Trigonal PtRhAl2 from first principles

This crystal was built from IrRhAl2 (P3m1; itself made from Rh by substitution) by replacing Ir by Pt.

PBEsol: plane-wave DFT, gave the structure
PET-OMat-S: machine-learned potential, relaxed for itself

Computing times, on virtual CPUs of a shared Intel Xeon (Granite Rapids) server
Method | k-points | One run
PBEsol | 15×15×5 | 39 s on 1 CPU
r2SCAN | 15×15×5 | 23 s on 1 CPU
PET-OMat-S | n/a | under 1 s on 1 CPU
One run is the wall time to compute the 4-atom cell from scratch, at fixed geometry with those k-points, plus any analysis of its bands, orbitals and charges, which differs between methods.

The plasma energy is the unscreened one, from the bands' slopes on the Fermi surface, which was sampled on a fine grid of its own, and not on the k-mesh. It is not the plasmon's energy, which is shifted by transitions between bands. Among metals that have been measured, Drude fits to optical data mostly come within 10% of such values for simple and noble metals. They are up to about 40% lower for transition metals and their compounds, and lower still for strongly correlated ones. The mean over directions is a root mean square, and can be far from the value in any one direction: here the values in the basal plane and along c differ by a factor of up to 1.6. Spin-orbit coupling can matter with Pt: in tests on metals with 5d elements, it lowered the plasma energy by 5% typically and 17% at most. The resistivity is only the part that phonons cause in a perfect, ordered crystal, by the Boltzmann equation with harmonic phonons and no thermal expansion. In tests, half of 39 compounds measured 1.2 to 2 times PBEsol's, in part from their defects. A third measured more, carbides often several times as much, and a few somewhat less. Spin-orbit coupling is left out, and can matter with Pt: in tests with Ta, W, Re, Ir and Pt, leaving it out put the resistivity 4 to 36% low. The mean over directions is the inverse of the mean conductivity, and is near a polycrystal's value.

{"space_group": "P3m1 (No. 156)", "abc_angstrom": [2.845, 2.845, 8.38], "angles": [90, 90, 120], "sites": [["Al", "1a", 0, 0, 0.4855], ["Al", "1c", 0.6667, 0.3333, 0.7592], ["Rh", "1b", 0.3333, 0.6667, 0.2658], ["Pt", "1a", 0, 0, 0.9895]]}

At 0 K, PBEsol finds no imaginary vibration in a supercell of 72 atoms.

Property | PBEsol | PET-OMat-S
Formation energy (eV/atom) | −0.425 | −0.454
Volume per atom (Å³) | 14.68 | 15.10
Resistivity from phonons at 300 K (mean over directions), in μΩ cm | 10.9 | n/a
Drude plasma energy (mean over directions), in eV | 5.74 | n/a

It has no band gap in PBEsol, and the states at the Fermi level are mainly Rh d and Pt d.